Sn4HgPbS2Te4 (Cm)

This crystal was derived from Sn2GeSTe2 (P3m1; itself made from Sn2GeTe3 by substitution) by replacing 50% of the Ge by Pb in an ordered pattern, then replacing Ge by Hg.

How was it computed?
Structure relaxed by PBEsol in our DFT code. Also run on that structure: the hybrid HSE06 (VASP). Relaxed separately: the machine-learned potential PET-OMat-S.

Computing times, on virtual CPUs of a shared AMD EPYC server
Method | k-points | One run
PBEsol (our DFT code) | 6×4×6 | 3.1 min on 1 CPU
r2SCAN (our DFT code) | 6×4×6 | 1.8 min on 2 CPUs
r2SCAN0 (VASP) | 3×2×3 | not given
HSE06 (VASP) | 3×2×3 | not given
PET-OMat-S | n/a | under 1 s on 1 CPU
One run is the wall time to compute the 12-atom cell from scratch, at fixed geometry with those k-points, plus any analysis of its bands, orbitals and charges, which differs between methods.

Spin-orbit coupling is left out of the properties listed below, though the crystal holds Hg, Pb and Te. The formation energy's elemental references include the S8 molecule.

Where are the atoms?
The crystal is monoclinic, Cm (No. 8), with a = 22.406 Å, b = 4.351 Å, c = 7.506 Å, β = 107.3°. Its sites are S 2a (0.8300, 0, 0.568), 2a (0.3464, 0, 0.017); Pb 2a (0.2639, 0, 0.259); Hg 2a (0.7437, 0, 0.725); Sn 2a (0.4003, 0, 0.748), 2a (0.9048, 0, 0.215), 2a (0.5807, 0, 0.244), 2a (0.0812, 0, 0.732); Te 2a (0.1689, 0, 0.489), 2a (0.6825, 0, 0.001), 2a (0.9974, 0, 0.001), 2a (0.5002, 0, 0.501).

What is known of its stability?
At 0 K, PBEsol finds no imaginary vibration at the zone centre.

What does the calculation predict?
Band gap (eV): PBEsol gives 0.18, HSE06 gives 0.52
Formation energy (eV/atom): PBEsol gives −0.289, PET-OMat-S gives −0.291
Volume per atom (Å³): PBEsol gives 29.10, PET-OMat-S gives 32.03
Bulk modulus (GPa): PBEsol gives 26, PET-OMat-S gives 16

In Quantum ESPRESSO, PBEsol gives a band gap of 0.09 eV. r2SCAN0 typically makes a semiconductor's gap 0.7 eV too wide. The hybrid r2SCAN0 in the program VASP disagrees on the band gap, giving 0.99 eV.